Relaxed structures: Fe3Ga2Si4

In Fe3Ga2Si4, a fraction x of the Si atoms was replaced by Ge. Every composition used one cell of 18 atoms with 8 of these sites, and the atoms and the lattice relaxed.

Fe6Ga4Si5Ge3 (Amm2), relaxed in PBEsol:
{"group": "Amm2", "cell": {"a": 10.218, "b": 3.634, "c": 12.277}, "sites": [["Fe", "2a", 0, 0, 0.8534], ["Fe", "2b", 0.5, 0, 0.1494], ["Fe", "4c", 0.1192, 0, 0.6513], ["Fe", "4c", 0.3752, 0, 0.349], ["Ga", "4c", 0.1417, 0, 0.4449], ["Ga", "4c", 0.3559, 0, 0.5539], ["Ge", "2b", 0.5, 0, 0.9536], ["Ge", "4c", 0.2639, 0, 0.1783], ["Si", "2a", 0, 0, 0.0472], ["Si", "2a", 0, 0, 0.2415], ["Si", "2b", 0.5, 0, 0.7584], ["Si", "4c", 0.2333, 0, 0.8209]]}

Fe6Ga4Si3Ge5 (Amm2), relaxed in PBEsol:
{"group": "Amm2", "cell": {"a": 10.247, "b": 3.656, "c": 12.469}, "sites": [["Fe", "2a", 0, 0, 0.8507], ["Fe", "2b", 0.5, 0, 0.1451], ["Fe", "4c", 0.1207, 0, 0.6534], ["Fe", "4c", 0.373, 0, 0.351], ["Ga", "4c", 0.144, 0, 0.4426], ["Ga", "4c", 0.3542, 0, 0.5535], ["Ge", "2a", 0, 0, 0.0465], ["Ge", "2b", 0.5, 0, 0.7581], ["Ge", "2b", 0.5, 0, 0.9551], ["Ge", "4c", 0.265, 0, 0.1798], ["Si", "2a", 0, 0, 0.2426], ["Si", "4c", 0.2321, 0, 0.8206]]}

Fe3Ga2SiGe3 (Cmcm), relaxed in PBEsol:
{"group": "Cmcm", "cell": {"a": 3.669, "b": 12.393, "c": 10.378}, "sites": [["Fe", "4c", 0, 0.1487, 0.75], ["Fe", "8f", 0, 0.3486, 0.6296], ["Ga", "8f", 0, 0.4467, 0.1076], ["Ge", "4c", 0, 0.0474, 0.25], ["Ge", "8f", 0, 0.1765, 0.5159], ["Si", "4c", 0, 0.243, 0.25]]}

Fe3Ga2Ge4 (Cmcm), spin-polarized, relaxed in PBEsol:
{"group": "Cmcm", "cell": {"a": 3.677, "b": 12.623, "c": 10.415}, "sites": [["Fe", "4c", 0, 0.1422, 0.75], ["Fe", "8f", 0, 0.3501, 0.628], ["Ga", "8f", 0, 0.4483, 0.1066], ["Ge", "4c", 0, 0.0476, 0.25], ["Ge", "4c", 0, 0.2447, 0.25], ["Ge", "8f", 0, 0.1768, 0.5182]]}
